Relaxed structures from a DFT study of Si on Ti's site in TiO2 (I41/amd)

They can include metastable forms and reference structures, such as a clean host or a free molecule. Learned potentials proposed many of the starting structures, and made any amorphous part.

A periodic cell (O96SiTi47, charge +1, atomic moments summing to 0.8 μB), relaxed in r2SCAN:
144
Lattice="0 -7.5551 9.58 0 7.5551 9.58 -11.3326 -7.5551 0" pbc="T T T"
O -3.773 -2.831 0.79
Ti -11.331 -8.455 1.229
Ti -7.607 -4.725 1.156
O -5.696 -4.722 1.588
O -1.886 -0.918 1.605
O -7.632 -4.722 3.122
O -3.804 -4.721 3.18
O -3.775 -0.96 3.183
O 0.001 -0.975 3.201
Ti -9.439 -8.505 3.6
Ti -9.481 -4.722 3.586
Ti -5.695 -4.723 3.561
Ti -1.892 -0.952 3.602
O -9.473 -6.611 3.99
O -5.7 -6.605 3.985
O -5.7 -2.839 3.985
O -1.894 -2.84 4.005
O -1.858 0.941 3.991
O -9.504 -4.721 5.548
O -1.83 2.832 5.547
O -9.452 -8.502 5.584
O -5.681 -4.722 5.563
O -1.9 -4.724 5.58
O -1.882 -0.95 5.585
O -5.666 -0.945 5.57
Ti -9.435 -10.395 5.992
Ti -9.46 -6.616 5.987
Ti -5.681 -6.606 5.978
Ti -9.458 -2.823 5.986
Ti -5.679 -2.838 5.978
Ti -1.896 -2.844 5.991
Ti -1.873 0.935 5.986
O -7.571 -6.596 6.39
O -3.783 -6.612 6.387
O 0 -2.872 6.429
O -7.57 -2.849 6.391
O -3.783 -2.832 6.388
O 0 0.923 6.415
O -3.761 0.96 6.391
O 0.001 4.744 6.415
O -9.441 -10.419 7.985
O -9.455 -6.63 7.982
O -5.677 -6.617 7.965
O -1.891 -6.583 7.985
O -1.891 -2.863 7.986
O -9.456 -2.818 7.982
O -5.676 -2.829 7.966
O -5.656 0.939 7.966
O -1.877 0.928 7.983
O -1.877 4.738 7.982
Ti -11.331 -14.131 8.388
Ti -7.545 -10.386 8.369
Ti -7.562 -6.612 8.381
Ti -3.789 -6.615 8.369
Ti -0.003 -2.869 8.39
Ti -7.563 -2.838 8.381
Ti -3.79 -2.827 8.37
Ti -7.543 0.937 8.369
Ti -3.77 0.948 8.382
Ti 0 0.927 8.425
Ti 0 4.738 8.424
O -7.552 -8.503 8.786
O -3.78 -8.497 8.785
O -7.56 -4.724 8.786
O -3.805 -4.722 8.767
O -0.001 -1.014 8.847
O -7.553 -0.946 8.785
O -3.779 -0.944 8.785
O -3.772 2.835 8.787
O 0 2.832 8.8
O 0 6.679 8.849
O -0.002 -4.724 8.988
O -7.578 -10.391 10.366
O -7.558 -6.614 10.369
O -3.756 -6.61 10.365
O -7.558 -2.835 10.369
O -3.755 -2.832 10.365
O -7.575 0.942 10.365
O -3.774 0.946 10.37
O 0.001 0.925 10.384
O 0 4.74 10.384
O -11.33 -14.052 10.524
O -11.33 -10.501 10.519
Ti -3.72 -4.722 10.735
Ti -11.331 -8.553 10.809
Ti -7.553 -8.499 10.774
Ti -3.778 -8.5 10.774
Ti -7.533 -4.724 10.777
Si -0.001 -4.72 10.774
Ti -7.553 -0.95 10.773
Ti -3.777 -0.94 10.774
Ti -3.797 2.834 10.777
Ti 0.001 2.83 10.787
O -9.56 -12.281 11.025
O -1.773 -4.725 11.028
O -9.444 -8.523 11.186
O -5.666 -8.501 11.176
O -9.436 -4.723 11.188
O -5.635 -4.722 11.167
O -1.886 -0.967 11.185
O -9.445 -0.921 11.185
O -5.665 -0.946 11.176
O -1.895 2.832 11.188
O 0.001 -4.719 12.561
O -3.7 -4.721 12.703
O -11.331 -8.47 12.78
O -7.555 -8.484 12.764
O -7.527 -4.722 12.759
O -7.555 -0.959 12.763
O -3.775 -0.929 12.764
O 0.001 2.833 12.77
Ti -5.636 -4.721 13.14
Ti -9.439 -8.49 13.181
Ti -5.665 -8.499 13.168
Ti -9.434 -4.72 13.162
Ti -1.851 -4.72 13.165
Ti -5.665 -0.944 13.167
Ti -1.891 -0.938 13.18
Ti -1.897 2.832 13.163
O -9.471 -10.384 13.571
O -9.436 -6.603 13.585
O -5.629 -6.604 13.565
O -9.437 -2.837 13.584
O -5.631 -2.839 13.565
O -1.857 -2.833 13.569
O -1.893 0.949 13.584
O -5.652 -4.723 15.143
O -5.667 -0.945 15.15
O -9.451 -8.494 15.165
O -9.433 -4.72 15.159
O -1.881 -0.943 15.164
Ti -9.435 -6.6 15.571
Ti -5.651 -6.607 15.558
Ti -5.652 -2.839 15.558
Ti -1.872 -2.829 15.568
Ti -1.898 0.95 15.572
O -7.549 -6.613 15.968
O -7.549 -2.832 15.968
O -3.762 -2.847 15.97
O 0.001 0.983 16.009
O -5.656 -2.829 17.545
O -9.442 -6.582 17.567
Ti -3.772 -2.833 17.96
O -7.526 -4.724 18.347

A periodic cell (O96SiTi47, charge +3, atomic moments summing to 0.9 μB), relaxed in r2SCAN:
144
Lattice="0 -7.5551 9.58 0 7.5551 9.58 -11.3326 -7.5551 0" pbc="T T T"
O -3.728 -2.821 0.811
Ti -7.623 -4.717 1.196
O -5.712 -4.71 1.589
O -1.831 -0.817 1.61
O -11.33 -8.61 3.242
O -7.602 -4.749 3.164
O -3.805 -4.726 3.185
O -3.752 -0.956 3.18
Ti -9.432 -8.507 3.63
Ti -5.677 -4.727 3.577
Ti -5.647 -0.958 3.591
Ti -1.893 -0.931 3.622
Ti -9.405 -4.737 3.678
O -9.505 -6.614 4.027
O -5.694 -6.615 3.993
O -5.679 -2.844 3.998
O -1.912 -2.847 4.003
O -1.824 0.942 4.025
O -9.427 -8.515 5.599
O -9.459 -4.725 5.625
O -5.689 -4.727 5.569
O -1.847 -4.741 5.58
O -5.651 -0.956 5.578
O -1.901 -0.955 5.599
O -1.871 2.831 5.624
Ti -9.416 -10.426 5.987
Ti -9.438 -6.64 6.016
Ti -5.703 -6.614 5.971
Ti -1.904 -2.853 5.974
Ti -9.413 -2.825 6.006
Ti -5.663 -2.846 5.988
Ti -5.625 0.935 5.971
Ti -1.889 0.926 6.016
O -11.33 -10.36 6.399
O -11.33 -6.632 6.421
O -7.563 -6.614 6.405
O -3.807 -6.596 6.38
O -3.769 -2.86 6.403
O -11.328 -2.791 6.43
O -7.547 -2.85 6.42
O -3.765 0.942 6.405
O -1.875 -6.631 7.919
O -9.458 -10.447 7.982
O -9.442 -6.614 7.999
O -5.663 -6.607 7.98
O -1.865 -2.885 7.992
O -9.447 -2.81 8.007
O -5.656 -2.838 7.99
O -5.663 0.948 7.982
O -1.885 0.946 7.997
O -1.879 4.744 8.004
Ti -0.001 -2.665 8.323
Ti -7.543 -10.391 8.392
Ti -11.328 -6.574 8.363
Ti -7.544 -6.611 8.404
Ti -3.794 -6.604 8.385
Ti -11.324 -2.893 8.36
Ti -7.539 -2.832 8.403
Ti -3.779 -2.833 8.391
Ti -7.53 0.947 8.385
Ti -3.781 0.949 8.404
O -11.329 -12.412 8.539
O -11.327 -8.485 8.803
O -7.565 -8.507 8.79
O -3.773 -8.488 8.795
O -11.326 -4.732 8.814
O -7.546 -4.719 8.802
O -3.733 -4.726 8.795
O -7.551 -0.936 8.797
O -3.762 -0.949 8.79
O -3.783 2.839 8.803
O -11.33 -0.937 8.946
O -0.004 -5.49 9.729
O -11.328 -10.464 10.349
O -7.584 -10.395 10.377
O -7.54 -6.615 10.379
O -3.725 -6.593 10.37
O -7.598 -2.825 10.392
O -3.75 -2.839 10.378
O -3.786 0.944 10.38
O -0.002 0.898 10.39
O -7.606 0.96 10.373
O -0.001 4.619 10.442
Ti -7.533 -8.501 10.777
Ti -3.756 -8.483 10.776
Ti -7.519 -4.72 10.778
Ti -3.713 -4.713 10.776
Ti -7.57 -0.933 10.778
Ti -3.797 -0.944 10.775
Ti -3.808 2.837 10.78
Ti -11.328 -4.841 10.857
Ti -11.328 -1.223 10.885
Ti -0.004 -0.938 10.852
O -9.617 -12.231 11.226
O -9.441 -8.527 11.191
O -5.641 -8.496 11.174
O -9.432 -4.759 11.196
O -5.619 -4.71 11.169
O -1.716 -4.668 11.226
Si -0.001 -4.337 11.16
O -1.888 -0.977 11.186
O -5.686 -0.941 11.173
O -9.496 -0.828 11.189
O -1.897 2.8 11.198
O -3.732 -4.753 12.743
O -7.531 -8.507 12.757
O -11.33 -4.759 12.788
O -7.524 -4.729 12.764
O 0.001 -4.543 12.814
O -7.574 -0.953 12.761
O 0.001 -0.984 12.779
O -3.796 -0.948 12.755
Ti -9.402 -8.528 13.165
Ti -9.418 -4.723 13.161
Ti -5.656 -4.728 13.163
Ti -5.678 -0.955 13.172
Ti -1.924 -0.964 13.174
Ti -1.913 2.835 13.159
Ti -1.931 -4.721 13.259
O -9.394 -6.626 13.55
O -1.932 0.931 13.547
O -9.396 -10.39 13.61
O -5.634 -6.618 13.574
O -9.412 -2.849 13.576
O -5.647 -2.843 13.576
O -1.935 -2.836 13.609
O -5.64 -4.728 15.148
O -9.37 -8.511 15.158
O -9.481 -4.74 15.158
O -5.676 -0.954 15.155
O -1.953 -0.956 15.155
Ti -9.338 -6.63 15.497
Ti -1.991 0.942 15.502
Ti -5.659 -2.844 15.566
Ti -1.911 -2.815 15.594
O -11.329 -6.802 15.814
O -7.522 -6.594 15.963
O -7.553 -2.859 15.981
O -3.78 -2.847 15.999
O -9.454 -6.633 17.505
Ti -11.326 -6.878 17.624
O -5.668 -2.838 17.57
Ti -3.785 -2.828 17.984
O -7.591 -4.728 18.376

A periodic cell (O48SiTi23, charge +2), relaxed in r2SCAN:
72
Lattice="0 0 9.58 -7.5551 7.5551 0 -9.4438 -1.8888 4.79" pbc="T T T"
Ti -4.068 2.852 0.953
Ti -7.572 6.747 1.239
O -5.773 2.822 1.649
O -9.444 6.669 1.629
O -3.48 2.723 3.036
O -7.626 2.854 3.249
O -7.568 6.512 3.208
O -11.31 6.619 3.186
Ti -5.648 -0.907 3.578
Ti -9.568 2.803 3.642
Ti -5.877 2.868 3.605
Ti -9.442 6.566 3.651
O -5.57 0.999 3.963
O -5.614 4.719 3.969
O -13.181 4.759 3.97
O -1.738 0.9 4.056
O -9.514 4.638 4.085
O -9.328 0.947 4.177
O -13.41 2.869 5.518
O -5.623 -0.927 5.551
O -5.663 2.855 5.564
O -9.462 6.553 5.629
O -9.481 -0.765 5.705
O -9.508 2.65 5.704
Si -9.102 0.944 5.908
Ti -5.584 0.967 5.934
Ti -1.85 0.858 6.021
Ti -9.467 4.597 6.041
Ti -5.71 4.748 5.971
Ti -13.236 4.75 5.984
O -7.495 0.958 6.287
O -3.744 0.945 6.381
O -11.358 4.642 6.414
O -7.583 4.677 6.389
O -15.124 4.837 6.401
O -11.885 1.114 6.753
O -9.438 0.94 7.628
O -5.686 0.928 7.938
O -1.882 1 8.016
O -13.231 4.712 7.98
O -9.456 4.754 8.003
O -5.716 4.813 7.952
Ti -7.5 0.941 8.348
Ti -3.75 0.891 8.361
Ti -15.12 4.736 8.376
Ti -11.361 4.701 8.4
Ti -7.586 4.774 8.414
Ti -11.096 0.907 8.536
O -3.918 2.847 8.69
O -7.595 -0.919 8.77
O -11.251 2.82 8.849
O -7.592 2.865 8.785
O -11.324 6.6 8.772
O -7.56 6.7 8.866
O -7.636 0.965 10.315
O -3.812 0.959 10.314
O -11.271 0.923 10.422
O -15.141 4.743 10.354
O -11.353 4.735 10.399
O -7.586 4.762 10.38
Ti -7.673 2.89 10.728
Ti -7.533 -0.92 10.776
Ti -11.387 2.849 10.785
Ti -11.308 6.625 10.784
O -9.428 -0.942 11.243
O -5.663 -0.894 11.169
O -13.247 2.861 11.163
O -9.483 2.843 11.255
O -7.535 -0.906 12.776
O -11.387 2.741 12.801
Ti -13.292 2.923 13.138
Ti -9.421 -0.911 13.189

A periodic cell (O48SiTi23, charge +4), relaxed in r2SCAN:
72
Lattice="0 0 9.58 -7.5551 7.5551 0 -9.4438 -1.8888 4.79" pbc="T T T"
Ti -3.772 2.831 1.186
Ti -7.496 6.478 1.278
O -5.679 2.856 1.594
O -9.392 6.785 1.604
O -3.737 2.817 3.147
O -7.566 2.745 3.196
O -7.536 6.526 3.234
O -11.298 6.564 3.172
Ti -5.647 -0.968 3.563
Ti -5.692 2.822 3.577
Ti -9.484 2.859 3.597
Ti -9.426 6.641 3.611
O -5.581 0.924 3.947
O -1.81 0.957 3.992
O -13.234 4.713 3.978
O -9.439 4.684 4.032
O -5.626 4.69 4.016
O -9.616 0.935 4.219
O -5.622 -0.976 5.557
O -13.193 2.82 5.573
O -5.825 2.775 5.578
O -9.451 6.62 5.59
O -9.407 2.781 5.67
O -8.971 -0.604 5.939
Ti -5.529 0.881 5.913
O -7.921 0.433 6.021
Ti -1.854 0.943 5.961
Si -9.634 1.135 5.985
Ti -5.68 4.645 5.986
Ti -13.191 4.692 5.992
Ti -9.441 4.713 6.012
O -11.282 0.916 6.292
O -3.775 0.962 6.355
O -15.082 4.67 6.41
O -11.317 4.676 6.401
O -7.565 4.751 6.431
O -9.437 1.128 7.748
O -5.852 0.958 7.809
O -1.933 0.99 7.998
O -13.215 4.759 7.987
O -9.443 4.823 8.011
O -5.69 4.785 8.002
Ti -7.642 0.938 8.446
Ti -11.345 0.99 8.375
Ti -3.807 0.965 8.381
Ti -15.083 4.705 8.415
Ti -11.34 4.744 8.399
Ti -7.57 4.744 8.383
O -7.627 -0.949 8.79
O -3.872 2.829 8.751
O -11.349 2.852 8.787
O -7.576 2.88 8.778
O -11.383 6.639 8.766
O -7.57 6.786 8.95
O -7.595 0.945 10.328
O -11.296 0.95 10.333
O -3.823 0.958 10.339
O -15.104 4.704 10.394
O -11.279 4.743 10.385
O -7.59 4.722 10.418
Ti -7.488 -1.015 10.774
Ti -11.343 2.839 10.775
Ti -7.56 2.801 10.804
Ti -11.261 6.622 10.777
O -9.444 -0.926 11.233
O -5.652 -0.941 11.158
O -13.242 2.772 11.171
O -9.454 2.808 11.219
O -7.548 -0.881 12.77
O -11.352 2.839 12.771
Ti -9.432 -0.872 13.113
Ti -13.247 2.842 13.154

A periodic cell (O48SiTi23, charge +4), relaxed in HSE06:
72
Lattice="0 0 9.58 -7.5551 7.5551 0 -9.4438 -1.8888 4.79" pbc="T T T"
Ti -3.783 2.829 1.19
Ti -7.534 6.281 1.289
O -5.643 2.777 1.628
O -9.384 6.723 1.605
O -3.72 2.806 3.139
O -7.558 2.706 3.216
O -7.548 6.513 3.21
O -11.313 6.621 3.164
Ti -5.622 -0.961 3.591
Ti -5.665 2.807 3.602
Ti -9.452 3.063 3.56
Ti -9.432 6.709 3.569
O -9.466 0.735 3.861
O -5.657 0.918 4.016
O -1.844 0.966 4.003
O -13.18 4.715 4.007
O -5.651 4.667 4.004
O -9.436 4.764 3.993
O -9.478 0.257 5.011
O -5.742 -0.948 5.566
O -13.228 2.817 5.588
O -9.426 2.826 5.571
O -5.702 2.801 5.582
O -9.536 6.608 5.566
Ti -5.733 0.909 5.964
Ti -2.023 0.952 5.962
Ti -13.227 4.709 5.986
Ti -5.637 4.664 6.002
Ti -9.477 4.819 6.062
O -3.839 0.94 6.378
O -11.125 1.01 6.404
O -7.773 0.968 6.411
Si -9.448 1.446 6.437
O -11.342 4.724 6.417
O -7.545 4.736 6.446
O -15.143 4.752 6.392
O -5.728 0.914 7.929
O -1.885 0.955 7.913
O -13.231 4.709 7.954
O -9.447 4.699 7.97
O -5.659 4.714 7.984
O -9.447 1.203 8.064
Ti -3.799 0.958 8.384
Ti -7.523 4.593 8.355
Ti -15.093 4.659 8.376
Ti -11.366 4.746 8.4
Ti -7.519 0.874 8.453
Ti -11.386 0.993 8.481
O -7.574 -0.984 8.784
O -7.482 2.802 8.841
O -3.781 2.815 8.799
O -11.342 6.623 8.797
O -11.399 2.856 8.853
O -7.562 6.574 8.935
O -3.726 0.959 10.345
O -15.02 4.662 10.345
O -11.319 0.937 10.391
O -7.606 0.869 10.379
O -11.285 4.744 10.391
O -7.555 4.592 10.452
Ti -7.429 -1.063 10.732
Ti -7.539 2.677 10.839
Ti -11.336 2.876 10.799
Ti -11.272 6.625 10.77
O -9.453 -1.221 11.046
O -5.635 -0.941 11.184
O -13.197 2.813 11.231
O -9.436 2.844 11.234
O -7.588 -0.974 12.716
Ti -9.436 -1.301 12.801
O -11.296 2.761 12.813
Ti -13.22 2.832 13.194

A periodic cell (O48SiTi23, charge +3, net moment 1 μB), relaxed in HSE06:
72
Lattice="0 0 9.58 -7.5551 7.5551 0 -9.4438 -1.8888 4.79" pbc="T T T"
Ti -3.713 2.844 1.203
Ti -7.54 6.29 1.296
O -5.642 2.782 1.633
O -9.384 6.715 1.615
O -7.555 2.756 3.21
O -3.741 2.803 3.162
O -7.552 6.512 3.222
O -11.31 6.61 3.171
Ti -5.632 -0.958 3.6
Ti -5.665 2.809 3.594
Ti -9.453 3.04 3.563
Ti -9.436 6.706 3.591
O -9.449 0.788 3.775
O -5.672 0.922 4.023
O -1.865 0.967 4.017
O -13.187 4.721 4.022
O -5.64 4.678 4.01
O -9.432 4.755 4.023
O -9.465 0.185 4.939
O -5.726 -0.942 5.579
O -13.246 2.826 5.591
O -9.436 2.787 5.561
O -5.706 2.812 5.586
O -9.528 6.611 5.576
Ti -5.769 0.931 5.98
Ti -2.022 0.971 5.98
Ti -13.226 4.723 5.991
Ti -5.641 4.672 5.999
Ti -9.473 4.811 6.052
O -7.728 1 6.449
O -3.838 0.961 6.387
Si -9.462 1.364 6.375
O -11.337 4.72 6.422
O -7.557 4.735 6.441
O -15.149 4.757 6.401
O -11.187 1.05 6.456
O -5.707 0.917 7.946
O -1.894 0.917 7.919
O -9.45 1.122 8.022
O -13.228 4.713 7.959
O -9.444 4.703 7.98
O -5.668 4.72 7.985
Ti -7.516 0.89 8.431
Ti -3.791 0.957 8.384
Ti -7.533 4.603 8.36
Ti -15.093 4.671 8.387
Ti -11.359 4.742 8.409
Ti -11.391 0.999 8.461
O -7.561 -0.975 8.792
O -7.494 2.807 8.843
O -3.758 2.826 8.808
O -11.345 6.623 8.805
O -11.39 2.86 8.857
O -7.561 6.592 8.949
O -15.035 4.674 10.349
O -11.317 0.946 10.398
O -7.602 0.879 10.383
O -3.725 0.965 10.355
O -7.559 4.602 10.442
O -11.29 4.746 10.392
Ti -7.445 -1.038 10.745
Ti -7.516 2.68 10.845
Ti -11.332 2.87 10.813
Ti -11.282 6.636 10.774
O -9.447 -1.168 11.078
O -5.632 -0.927 11.19
O -13.21 2.814 11.23
O -9.437 2.847 11.239
O -7.564 -1.012 12.717
Ti -9.431 -1.25 12.848
O -11.31 2.819 12.803
Ti -13.221 2.833 13.196

A periodic cell (O48SiTi23, charge +2), relaxed in HSE06:
72
Lattice="0 0 9.58 -7.5551 7.5551 0 -9.4438 -1.8888 4.79" pbc="T T T"
Ti -3.694 2.842 1.194
Ti -7.549 6.312 1.276
O -5.641 2.786 1.619
O -9.394 6.691 1.621
O -7.537 2.808 3.19
O -3.748 2.793 3.162
O -7.554 6.517 3.224
O -11.311 6.584 3.171
Ti -5.64 -0.958 3.594
Ti -5.665 2.816 3.583
Ti -9.455 2.919 3.576
Ti -9.439 6.653 3.604
O -9.453 0.826 3.759
O -5.681 0.925 4.013
O -1.878 0.937 4.011
O -13.193 4.72 4.026
O -9.432 4.693 4.039
O -5.629 4.69 4.008
O -9.465 0.1 5.014
O -5.716 -0.942 5.577
O -9.438 2.742 5.574
O -13.263 2.83 5.58
O -5.691 2.821 5.572
O -9.496 6.588 5.575
Ti -5.764 0.938 5.975
Ti -1.998 0.956 5.979
Ti -13.229 4.723 5.989
Ti -5.647 4.678 5.991
Ti -9.47 4.769 6.023
Si -9.459 1.266 6.303
O -3.829 0.96 6.382
O -11.334 4.705 6.414
O -7.561 4.718 6.436
O -15.148 4.764 6.407
O -7.667 1.044 6.45
O -11.238 1.085 6.455
O -5.692 0.916 7.95
O -1.917 0.865 7.913
O -9.45 0.998 7.949
O -13.224 4.703 7.958
O -9.443 4.718 7.978
O -5.677 4.731 7.982
Ti -7.504 0.903 8.407
Ti -3.775 0.946 8.377
Ti -11.389 0.97 8.437
Ti -7.544 4.638 8.36
Ti -15.099 4.687 8.386
Ti -11.35 4.727 8.404
O -7.551 -0.969 8.787
O -11.354 2.84 8.842
O -7.527 2.821 8.829
O -3.747 2.827 8.799
O -11.357 6.607 8.808
O -7.558 6.649 8.974
O -11.337 0.936 10.385
O -7.574 0.893 10.37
O -3.717 0.959 10.352
O -7.571 4.618 10.428
O -15.072 4.686 10.352
O -11.286 4.73 10.384
Ti -7.474 -1.026 10.755
Ti -7.507 2.692 10.831
Ti -11.331 2.852 10.807
Ti -11.294 6.628 10.771
O -9.443 -1.049 11.123
O -5.631 -0.925 11.181
O -13.221 2.815 11.215
O -9.44 2.786 11.242
O -7.535 -1.043 12.708
O -11.332 2.856 12.783
Ti -9.427 -1.098 12.937
Ti -13.222 2.835 13.189

A periodic cell (O48SiTi23), relaxed in HSE06:
72
Lattice="0 0 9.58 -7.5551 7.5551 0 -9.4438 -1.8888 4.79" pbc="T T T"
Ti -3.671 2.823 1.163
Ti -7.564 6.717 1.231
O -5.656 2.84 1.61
O -9.447 6.624 1.63
O -3.707 2.828 3.114
O -7.539 2.804 3.182
O -11.325 6.577 3.178
O -7.563 6.574 3.198
Ti -5.661 -0.946 3.587
Ti -9.446 2.809 3.615
Ti -5.657 2.835 3.551
Ti -9.444 6.602 3.634
O -1.868 0.928 4.003
O -5.628 0.951 3.988
O -13.216 4.721 4.005
O -5.636 4.714 4.006
O -9.441 4.65 4.07
O -9.441 0.944 4.209
O -5.683 -0.945 5.556
O -13.213 2.834 5.557
O -5.68 2.836 5.556
O -9.446 6.6 5.575
O -9.449 -0.858 5.684
O -9.443 2.745 5.685
Si -9.443 0.943 5.987
Ti -1.919 0.912 5.989
Ti -5.772 0.953 5.954
Ti -9.435 4.613 6.022
Ti -13.22 4.721 5.987
Ti -5.675 4.712 5.988
O -11.245 0.945 6.292
O -7.643 0.947 6.292
O -3.788 0.947 6.4
O -15.11 4.737 6.419
O -11.333 4.716 6.418
O -7.554 4.72 6.42
O -9.444 0.94 7.766
O -5.736 0.942 7.904
O -1.904 0.962 7.973
O -13.221 4.715 7.971
O -9.436 4.745 7.988
O -5.673 4.743 7.969
Ti -3.786 0.942 8.342
Ti -11.308 0.945 8.359
Ti -7.579 0.943 8.359
Ti -15.108 4.718 8.388
Ti -11.337 4.726 8.388
Ti -7.555 4.73 8.422
O -7.583 -0.941 8.793
O -11.293 2.827 8.793
O -7.566 2.848 8.792
O -3.804 2.825 8.777
O -11.353 6.617 8.794
O -7.551 6.68 8.86
O -11.311 0.938 10.316
O -3.776 0.942 10.345
O -7.59 0.951 10.315
O -15.125 4.728 10.36
O -11.329 4.718 10.36
O -7.563 4.733 10.365
Ti -7.565 -0.933 10.778
Ti -11.32 2.819 10.777
Ti -7.524 2.864 10.778
Ti -11.322 6.618 10.778
O -9.451 -0.912 11.241
O -5.673 -0.929 11.195
O -13.216 2.828 11.195
O -9.438 2.815 11.239
O -7.559 -0.914 12.762
O -11.328 2.791 12.762
Ti -9.441 -0.921 13.196
Ti -13.227 2.835 13.167

A periodic cell (O48SiTi23, charge +1, net moment 1 μB), relaxed in HSE06:
72
Lattice="0 0 9.58 -7.5551 7.5551 0 -9.4438 -1.8888 4.79" pbc="T T T"
Ti -3.683 2.82 1.16
Ti -7.56 6.497 1.259
O -5.653 2.835 1.608
O -9.425 6.686 1.612
O -3.699 2.829 3.106
O -7.536 2.789 3.181
O -7.561 6.5 3.214
O -11.314 6.573 3.164
Ti -5.647 -0.951 3.583
Ti -9.447 2.809 3.609
Ti -5.649 2.833 3.554
Ti -9.442 6.612 3.636
O -5.617 0.948 3.983
O -1.847 0.935 4.004
O -13.207 4.72 4.003
O -5.618 4.708 4.006
O -9.45 4.653 4.061
O -9.445 0.916 4.227
O -5.676 -0.946 5.55
O -13.211 2.832 5.561
O -5.704 2.829 5.559
O -9.458 6.608 5.568
O -9.441 2.769 5.67
O -9.448 -0.802 5.876
Ti -5.771 0.937 5.942
Ti -1.949 0.928 5.98
Si -9.45 1.043 6.017
Ti -13.214 4.721 5.982
Ti -9.447 4.651 6.011
Ti -5.66 4.696 5.982
O -11.22 0.907 6.276
O -7.675 0.901 6.28
O -3.803 0.952 6.387
O -11.334 4.721 6.414
O -7.556 4.734 6.42
O -15.127 4.777 6.407
O -9.445 1.048 7.797
O -5.747 0.945 7.891
O -1.913 0.966 7.965
O -13.228 4.717 7.961
O -9.437 4.754 7.983
O -5.673 4.755 7.965
Ti -3.803 0.948 8.339
Ti -7.587 0.947 8.359
Ti -11.307 0.957 8.374
Ti -15.104 4.719 8.392
Ti -11.339 4.731 8.389
Ti -7.553 4.727 8.377
O -7.604 -0.939 8.794
O -11.317 2.84 8.798
O -3.813 2.827 8.772
O -7.55 2.857 8.796
O -11.363 6.622 8.789
O -7.554 6.708 8.901
O -11.314 0.942 10.316
O -7.583 0.943 10.316
O -3.788 0.948 10.337
O -15.117 4.726 10.357
O -11.303 4.728 10.363
O -7.566 4.711 10.378
Ti -7.53 -0.962 10.771
Ti -11.318 2.835 10.778
Ti -7.521 2.793 10.787
Ti -11.312 6.63 10.766
O -9.45 -0.92 11.242
O -5.665 -0.931 11.184
O -13.215 2.829 11.192
O -9.433 2.805 11.236
O -7.554 -0.921 12.758
O -11.325 2.786 12.76
Ti -9.444 -0.914 13.115
Ti -13.223 2.835 13.166

A periodic cell (O48SiTi23, charge +4), relaxed in DD-RSH-CAM:
72
Lattice="0 0 9.58 -7.5551 7.5551 0 -9.4438 -1.8888 4.79" pbc="T T T"
Ti -3.808 2.832 1.186
Ti -7.536 6.262 1.3
O -5.646 2.775 1.637
O -9.392 6.687 1.619
O -3.714 2.811 3.119
O -7.558 2.726 3.201
O -7.548 6.513 3.199
O -11.315 6.624 3.155
Ti -9.452 3.086 3.55
Ti -5.623 -0.965 3.596
Ti -5.661 2.805 3.605
Ti -9.435 6.709 3.569
O -9.468 0.707 3.887
O -5.663 0.919 4.024
O -1.852 0.97 4.009
O -13.19 4.715 4.02
O -5.649 4.667 4.014
O -9.434 4.775 4.003
O -9.48 0.281 5.012
O -5.737 -0.947 5.556
O -13.224 2.815 5.575
O -9.423 2.831 5.561
O -5.701 2.801 5.571
O -9.539 6.613 5.556
Ti -2.019 0.953 5.948
Ti -5.707 0.921 5.964
Ti -13.226 4.715 5.985
Ti -5.638 4.673 6
Ti -9.48 4.824 6.062
O -3.835 0.942 6.388
O -11.088 1.002 6.418
O -7.79 0.974 6.44
O -15.144 4.723 6.402
O -11.34 4.726 6.426
Si -9.439 1.477 6.467
O -7.547 4.738 6.457
O -5.721 0.911 7.915
O -1.874 0.943 7.897
O -13.233 4.715 7.944
O -9.445 4.688 7.959
O -5.657 4.709 7.973
O -9.443 1.245 8.089
Ti -7.513 0.878 8.448
Ti -3.797 0.947 8.388
Ti -7.517 4.58 8.357
Ti -15.088 4.658 8.38
Ti -11.368 4.738 8.398
Ti -11.38 0.996 8.473
O -7.569 -0.982 8.792
O -7.467 2.797 8.848
O -3.776 2.813 8.806
O -11.34 6.62 8.805
O -11.415 2.859 8.862
O -7.563 6.561 8.946
O -3.727 0.957 10.334
O -15.02 4.664 10.337
O -11.321 0.937 10.373
O -7.598 0.871 10.369
O -7.555 4.582 10.439
O -11.293 4.744 10.378
Ti -7.431 -1.052 10.724
Ti -7.548 2.68 10.838
Ti -11.347 2.876 10.799
Ti -11.286 6.626 10.768
O -9.455 -1.233 11.042
O -5.642 -0.945 11.198
O -13.2 2.81 11.239
O -9.438 2.849 11.242
O -7.604 -0.978 12.701
Ti -9.441 -1.336 12.783
O -11.289 2.783 12.801
Ti -13.215 2.825 13.193
